Crystal record: CeAsO (P4/nmm)

This crystal was built from CeAsS (P4/nmm) by replacing S by O.

Structure relaxed by PBE in the program VASP. Also run on that structure: r2SCAN (VASP). Relaxed separately: the machine-learned potential MACE-MPA-0.

Computing times, on virtual CPUs of a shared server
Method | k-points | Work | Runs | Total CPU time
PBE (VASP) | 10×10×5 | 3 cells of 6 atoms, relaxed | 20 | 1.7 h
r2SCAN (VASP) | 10×10×5 | 3 cells of 6 atoms, fixed geometry | 12 | 2.3 h
MACE-MPA-0 | n/a | 3 cells of 6 atoms, relaxed, some with phonons and elastic constants | 56 | 0.4 min
This crystal was computed as one of a series. A total includes any relaxation, mostly from another method's geometry, and further runs for band edges, spin states, other properties or references, whose cells and meshes can differ.

The density of states is a broadened average over interpolated bands, and can be 20% or more from the value at the Fermi level itself. In a related crystal, the density of states at E_F still moved on a denser k-mesh. Bulk CeAsO was computed with parallel spins. At its relaxed geometry under PBE, the lower of two antiparallel starts ends within 15 meV per magnetic atom, so the true order is left open.

The crystal is tetragonal (P4/nmm). Its primitive cell in extended XYZ format, in Å:
6
Lattice="3.6597 0 0 0 3.6597 0 0 0 7.8503" pbc="T T T"
O 1.83 0 4.796
O 0 1.83 3.054
As 1.83 1.83 0
As 0 0 0
Ce 1.83 0 2.535
Ce 0 1.83 5.315

At 0 K, MACE-MPA-0 finds no imaginary vibration in a supercell of 24 atoms.

Formation energy (eV/atom): PBE gives −2.119, MACE-MPA-0 gives −2.186
Spin moment per atom (μB): PBE gives 0.21, r2SCAN gives 0.30
Volume per atom (Å³): PBE gives 17.52, MACE-MPA-0 gives 17.68
Bulk modulus (GPa): MACE-MPA-0 gives 88
Density of states at E_F (states/eV per atom): PBE gives 1.73, r2SCAN gives 0.42

It has no band gap in PBE, and the states at the Fermi level are mainly Ce f.